Relaxed structures: InTaO4

One point defect at a time was put into InTaO4: Ta vacancy; In interstitial. The perfect cell has 24 atoms. Its lattice was held, and the atoms relaxed.

A neutral Ta vacancy in InTaO4 (P2/c), 24-atom cell, spin-polarized, relaxed in PBE (VASP):
23
Lattice="-4.7671 0 -5.2215 5.0072 0 -5.2276 4.8872 -5.8812 -0.0031" pbc="T T T"
In 2.716 -1.903 -9.188
O 1.535 -3.672 -8.436
O 1.399 -0.699 -8.09
O 3.854 -2.271 -7.361
O 3.801 -5.451 -7.296
Ta 0.256 -0.943 -6.659
In 2.594 -3.863 -6.532
O 1.386 -5.451 -5.768
O 6.263 -2.19 -5.753
O 1.334 -2.271 -5.704
O 6.011 -5.223 -5.608
O 3.789 -0.699 -4.974
O -1.111 -3.564 -4.815
O -0.85 -0.598 -4.825
O 3.652 -3.672 -4.629
Ta 4.977 -4.845 -3.921
In 2.471 -1.903 -3.876
O 1.291 -3.564 -3.022
O 1.03 -0.598 -3.011
O 3.944 -5.223 -2.235
O 3.691 -2.19 -2.09
In 2.474 -3.968 -1.308
Ta -0.076 -0.943 -1.178

A neutral In interstitial in InTaO4 (P2/c), 24-atom cell, relaxed in PBE (VASP):
25
Lattice="-4.7671 0 -5.2215 5.0072 0 -5.2276 4.8872 -5.8812 -0.0031" pbc="T T T"
In 2.582 -1.861 -9.253
Ta 5.009 -5.085 -9.196
O 1.488 -3.598 -8.498
O 0.883 -0.927 -8.505
O 3.868 -5.349 -7.559
O 3.999 -2.152 -7.561
O -1.05 -2.278 -7.062
In 2.596 -3.912 -6.651
Ta 0.181 -0.895 -6.634
O 1.514 -2.134 -6.146
O 6.243 -2.188 -5.865
O 6.084 -5.294 -5.613
O 1.242 -5.228 -5.557
O 3.783 -0.403 -5.2
O 3.849 -3.69 -4.923
O -0.786 -0.701 -4.834
O -1.074 -3.594 -4.675
Ta 5.023 -4.834 -3.962
In 0.627 -2.27 -3.973
In 3.168 -1.935 -3.887
O 1.271 -4.156 -2.956
O 1.202 -0.322 -2.862
O 3.85 -5.188 -2.398
Ta 0.098 -0.832 -1.365
In 2.511 -3.969 -1.26
